Relaxed structures: NiNbO4

Films of NiNbO4 were cut with (100) or (110) faces. Each has the bulk's composition, and bare surfaces. Indices refer to the conventional cell of the ordered crystal (I41md). On the tetragonal axes of the simpler crystal in which Ni and Nb aren't told apart, (100) is of the type {110} and (110) is of the type {100}. The in-plane lattice was held at the bulk's, and all atoms relaxed.

The (100) surface of NiNbO4 (I41md), 9.8 Å film, spin-polarized, relaxed in PBEsol:
36
Lattice="6.5581 0 0 0 5.8165 0 0 0 22.1461" pbc="T T F"
O 0 1.522 6.582
O 0 4.233 6.559
O 2.06 5.798 7.544
O 4.498 5.798 7.544
O 2.022 2.901 7.64
O 4.536 2.901 7.64
Nb 0 5.77 7.552
Ni 3.279 4.334 7.76
Ni 0 2.877 7.853
Nb 3.279 1.481 7.983
O 0 1.417 9.091
O 0 4.317 9.087
O 3.279 4.377 9.691
O 3.279 1.456 9.817
O 1.309 0.05 11.073
Ni 3.279 0.007 11.073
O 5.249 0.05 11.073
Ni 0 1.477 11.073
O 1.3 2.872 11.073
O 5.258 2.872 11.073
Nb 3.279 3.123 11.073
Nb 0 4.469 11.073
O 3.279 1.456 12.329
O 3.279 4.377 12.455
O 0 1.417 13.055
O 0 4.317 13.059
Nb 3.279 1.481 14.163
Ni 0 2.877 14.293
Ni 3.279 4.334 14.386
O 2.022 2.901 14.506
O 4.536 2.901 14.506
Nb 0 5.77 14.594
O 2.06 5.798 14.602
O 4.498 5.798 14.602
O 0 1.522 15.564
O 0 4.233 15.587

The (110) surface of NiNbO4 (I41md), 9.3 Å film, spin-polarized, relaxed in PBEsol:
24
Lattice="5.4738 0.0001 0 -2.3835 4.9276 0 0 0 21.7859" pbc="T T F"
O 2.185 0.404 6.48
O 3.705 2.712 6.458
Nb -0.651 3.809 7.422
Ni 3.532 1.164 7.513
O -0.354 1.896 8.242
O 1.195 4.359 8.195
O 2.348 1.979 8.868
O -1.678 4.44 8.854
Ni 2.229 3.744 9.69
Nb 0.76 1.404 9.78
O 4.581 0.525 10.564
O 0.664 3.089 10.634
O 1.844 0.525 11.222
O 3.4 3.089 11.152
Nb 3.497 1.404 12.006
Ni -0.507 3.744 12.095
O -0.389 1.979 12.918
O 1.059 4.44 12.931
O 2.383 1.896 13.544
O -1.541 4.359 13.591
Ni 0.795 1.164 14.273
Nb 2.086 3.809 14.364
O 4.922 0.404 15.306
O 0.968 2.712 15.327

The (110) surface of NiNbO4 (I41md), 9.3 Å film, spin-polarized, relaxed in r2SCAN:
24
Lattice="5.5044 -0.0003 0 -2.3972 4.955 0 0 0 21.7859" pbc="T T F"
O 3.761 2.741 6.423
O 2.155 0.449 6.469
Nb -0.642 3.855 7.394
Ni 3.541 1.191 7.479
O 1.17 4.396 8.173
O -0.376 1.91 8.25
O -1.694 4.448 8.831
O 2.345 1.996 8.878
Ni 2.259 3.755 9.678
Nb 0.726 1.387 9.764
O 4.63 0.493 10.58
O 0.743 3.066 10.615
O 1.878 0.493 11.206
O 3.496 3.066 11.171
Nb 3.478 1.387 12.022
Ni -0.493 3.755 12.107
O -0.407 1.996 12.908
O 1.058 4.448 12.955
O 2.376 1.91 13.536
O -1.582 4.396 13.613
Ni 0.788 1.191 14.307
Nb 2.11 3.855 14.392
O 4.907 0.449 15.317
O 1.009 2.741 15.362
